Relaxed structures: SnGe4Si9

One point defect at a time was put into SnGe4Si9: Si vacancy (site 3 of 9); Ge vacancy (next to 1 Si and 3 Sn); Si-on-Ge antisite (next to 1 Si and 3 Sn). The perfect cell has 42 atoms. Its lattice was held, and the atoms relaxed.

SnGe4Si9 (R3m), relaxed in r2SCAN:
{"group": "R3m", "cell": {"a": 3.942, "c": 67.894}, "sites": [["Ge", "3a", 0, 0, 0.3543], ["Ge", "3a", 0, 0, 0.6063], ["Ge", "3a", 0, 0, 0.891], ["Ge", "3a", 0, 0, 0.9271], ["Si", "3a", 0, 0, 0.0755], ["Si", "3a", 0, 0, 0.178], ["Si", "3a", 0, 0, 0.2127], ["Si", "3a", 0, 0, 0.3193], ["Si", "3a", 0, 0, 0.4656], ["Si", "3a", 0, 0, 0.5003], ["Si", "3a", 0, 0, 0.6417], ["Si", "3a", 0, 0, 0.7531], ["Si", "3a", 0, 0, 0.7879], ["Sn", "3a", 0, 0, 0.0373]]}

SnGe4Si9 (R3m), relaxed in PBEsol:
{"group": "R3m", "cell": {"a": 3.933, "c": 67.802}, "sites": [["Ge", "3a", 0, 0, 0.3543], ["Ge", "3a", 0, 0, 0.6063], ["Ge", "3a", 0, 0, 0.8908], ["Ge", "3a", 0, 0, 0.927], ["Si", "3a", 0, 0, 0.0757], ["Si", "3a", 0, 0, 0.1779], ["Si", "3a", 0, 0, 0.2125], ["Si", "3a", 0, 0, 0.3192], ["Si", "3a", 0, 0, 0.4655], ["Si", "3a", 0, 0, 0.5003], ["Si", "3a", 0, 0, 0.6417], ["Si", "3a", 0, 0, 0.7532], ["Si", "3a", 0, 0, 0.788], ["Sn", "3a", 0, 0, 0.0376]]}

A neutral Si vacancy (site 3 of 9) in SnGe4Si9 (R3m), 42-atom cell, relaxed in PBEsol:
41
Lattice="0 -6.8116 0 -5.899 3.4058 0 1.9663 -1.1353 -22.6008" pbc="T T T"
Si -1.966 -3.41 -21.663
Si -3.929 0.002 -21.663
Si -0.003 0.002 -21.688
Si -3.936 -2.273 -20.901
Si 0 -2.267 -20.901
Si -1.963 1.133 -20.875
Ge -3.935 -2.272 -18.465
Ge 0 -2.268 -18.465
Ge -1.964 1.134 -18.423
Ge 0.015 -4.531 -17.55
Ge -1.967 -1.153 -17.55
Ge -3.946 2.278 -17.55
Ge 0.025 -4.526 -15.055
Ge -1.967 -1.164 -15.055
Ge -3.956 2.284 -15.055
Si -1.966 -3.465 -14.207
Si -3.881 0.029 -14.207
Si -0.051 0.029 -14.209
Si -1.966 -3.549 -11.824
Si -3.808 0.071 -11.824
Si -0.124 0.072 -11.826
Si -3.933 -2.271 -11.335
Si 0 -2.27 -11.335
Si -1.967 1.135 -10.175
Si -3.933 -2.271 -9.015
Si 0 -2.27 -9.015
Si -0.126 -4.613 -8.538
Si -1.967 -0.99 -8.538
Si -3.807 2.198 -8.536
Si -0.05 -4.57 -6.144
Si -1.967 -1.077 -6.144
Si -3.883 2.242 -6.142
Si -1.966 -3.376 -5.358
Si -3.958 -0.016 -5.358
Si 0.025 -0.014 -5.36
Sn -1.964 -3.386 -2.721
Sn -3.949 -0.012 -2.721
Sn 0.013 -0.007 -2.722
Ge -3.933 -2.274 -1.483
Ge 0.003 -2.268 -1.483
Ge -1.97 1.138 -1.522

A neutral Ge vacancy (next to 1 Si and 3 Sn) in SnGe4Si9 (R3m), 42-atom cell, relaxed in r2SCAN:
41
Lattice="0 -6.8284 0 -5.9136 3.4142 0 1.9712 -1.1381 -22.6313" pbc="T T T"
Si 0 0 -21.793
Si -1.971 -3.414 -21.71
Si -3.942 0 -21.71
Si -3.966 -2.29 -20.999
Si 0 -2.249 -20.999
Si -1.947 1.124 -20.999
Ge -3.947 -2.278 -18.575
Ge 0 -2.271 -18.575
Ge -1.967 1.136 -18.574
Ge 0 -4.553 -17.721
Ge -1.971 -1.138 -17.721
Ge -3.944 2.277 -17.721
Ge 0 -4.552 -15.252
Ge -1.971 -1.139 -15.252
Ge -3.943 2.277 -15.252
Si -1.971 -3.415 -14.454
Si -3.941 0.001 -14.454
Si -0.001 0.001 -14.452
Si -1.971 -3.416 -12.087
Si -3.941 0.001 -12.087
Si -0.001 0.001 -12.086
Si -3.942 -2.276 -11.329
Si 0 -2.276 -11.329
Si -1.971 1.138 -11.318
Si -3.942 -2.276 -8.961
Si 0 -2.276 -8.961
Si -1.971 1.138 -8.941
Si 0.008 -4.548 -8.194
Si -1.971 -1.148 -8.194
Si -3.95 2.281 -8.194
Si 0.002 -4.551 -5.819
Si -1.971 -1.141 -5.819
Si -3.944 2.277 -5.82
Si -1.971 -3.431 -5.065
Si -3.928 0.008 -5.065
Si -0.014 0.008 -5.065
Sn -1.972 -3.841 -2.429
Sn -3.574 0.214 -2.429
Sn -0.368 0.213 -2.427
Ge -3.942 -2.275 -1.486
Ge -0.001 -2.277 -1.486

A neutral Ge vacancy (next to 1 Si and 3 Sn) in SnGe4Si9 (R3m), 42-atom cell, relaxed in PBEsol:
41
Lattice="0 -6.8116 0 -5.899 3.4058 0 1.9663 -1.1353 -22.6008" pbc="T T T"
Si -0.005 0.003 -21.883
Si -1.97 -3.404 -21.684
Si -3.936 0.003 -21.684
Si -3.975 -2.291 -21
Si -0.004 -2.224 -21
Si -1.932 1.115 -20.997
Ge -3.944 -2.273 -18.578
Ge -0.003 -2.259 -18.578
Ge -1.962 1.133 -18.574
Ge -0.003 -4.536 -17.703
Ge -1.972 -1.135 -17.703
Ge -3.935 2.272 -17.702
Ge 0 -4.539 -15.233
Ge -1.968 -1.136 -15.233
Ge -3.934 2.271 -15.233
Si -1.967 -3.407 -14.425
Si -3.932 0.001 -14.425
Si -0.003 0.002 -14.426
Si -1.966 -3.408 -12.06
Si -3.931 0.001 -12.06
Si -0.001 0.001 -12.061
Si -3.932 -2.271 -11.304
Si 0.001 -2.271 -11.304
Si -1.966 1.135 -11.289
Si -3.931 -2.272 -8.936
Si 0.002 -2.271 -8.936
Si -1.964 1.134 -8.912
Si 0.011 -4.537 -8.169
Si -1.964 -1.147 -8.169
Si -3.939 2.274 -8.169
Si 0.005 -4.542 -5.796
Si -1.963 -1.14 -5.796
Si -3.93 2.269 -5.796
Si -1.963 -3.424 -5.041
Si -3.915 0.006 -5.041
Si -0.01 0.006 -5.044
Sn -1.962 -3.852 -2.407
Sn -3.544 0.219 -2.407
Sn -0.383 0.221 -2.414
Ge -3.932 -2.274 -1.488
Ge 0.003 -2.269 -1.488

A neutral Si-on-Ge antisite (next to 1 Si and 3 Sn) in SnGe4Si9 (R3m), 42-atom cell, relaxed in r2SCAN:
42
Lattice="0 -6.8284 0 -5.9136 3.4142 0 1.9712 -1.1381 -22.6313" pbc="T T T"
Si -1.971 -3.414 -21.683
Si -3.942 0 -21.683
Si 0 0 -21.71
Si -3.944 -2.277 -20.947
Si 0 -2.274 -20.947
Si -1.969 1.137 -20.947
Ge -3.945 -2.277 -18.541
Ge 0 -2.273 -18.541
Ge -1.969 1.137 -18.541
Ge 0 -4.551 -17.69
Ge -1.973 -1.139 -17.69
Ge -3.941 2.275 -17.69
Ge 0 -4.551 -15.235
Ge -1.972 -1.139 -15.235
Ge -3.942 2.276 -15.235
Si -1.971 -3.414 -14.442
Si -3.942 0 -14.442
Si 0 0 -14.444
Si -1.971 -3.414 -12.086
Si -3.942 0 -12.086
Si 0 0 -12.087
Si -3.943 -2.276 -11.335
Si 0 -2.276 -11.335
Si -1.971 1.138 -11.333
Si -3.942 -2.276 -8.973
Si 0 -2.276 -8.973
Si -1.971 1.138 -8.97
Si 0.001 -4.552 -8.22
Si -1.971 -1.139 -8.22
Si -3.943 2.277 -8.22
Si 0.001 -4.552 -5.857
Si -1.971 -1.139 -5.857
Si -3.943 2.277 -5.857
Si -1.971 -3.417 -5.111
Si -3.94 0.001 -5.111
Si -0.002 0.001 -5.111
Sn -1.971 -3.443 -2.515
Sn -3.917 0.015 -2.515
Sn -0.025 0.014 -2.515
Ge -3.942 -2.276 -1.433
Ge 0 -2.276 -1.433
Si -1.971 1.138 -1.429

A neutral Si-on-Ge antisite (next to 1 Si and 3 Sn) in SnGe4Si9 (R3m), 42-atom cell, relaxed in PBEsol:
42
Lattice="0 -6.8116 0 -5.899 3.4058 0 1.9663 -1.1353 -22.6008" pbc="T T T"
Si -1.966 -3.406 -21.651
Si -3.933 0 -21.651
Si 0 0 -21.68
Si -3.935 -2.272 -20.919
Si 0 -2.268 -20.919
Si -1.964 1.134 -20.919
Ge -3.935 -2.272 -18.516
Ge 0 -2.267 -18.516
Ge -1.964 1.134 -18.516
Ge 0 -4.539 -17.659
Ge -1.968 -1.136 -17.659
Ge -3.931 2.27 -17.659
Ge 0 -4.54 -15.205
Ge -1.967 -1.136 -15.205
Ge -3.932 2.27 -15.205
Si -1.966 -3.406 -14.412
Si -3.932 0 -14.412
Si 0 0 -14.415
Si -1.966 -3.406 -12.06
Si -3.932 0 -12.06
Si 0 0 -12.062
Si -3.933 -2.271 -11.317
Si 0 -2.27 -11.317
Si -1.966 1.135 -11.314
Si -3.933 -2.271 -8.96
Si 0 -2.27 -8.96
Si -1.966 1.135 -8.956
Si 0.001 -4.54 -8.215
Si -1.966 -1.137 -8.215
Si -3.934 2.271 -8.215
Si 0.001 -4.54 -5.857
Si -1.966 -1.137 -5.857
Si -3.934 2.271 -5.857
Si -1.966 -3.409 -5.117
Si -3.93 0.002 -5.117
Si -0.003 0.002 -5.117
Sn -1.966 -3.437 -2.529
Sn -3.906 0.015 -2.529
Sn -0.027 0.015 -2.53
Ge -3.933 -2.271 -1.43
Ge 0 -2.271 -1.43
Si -1.966 1.135 -1.425
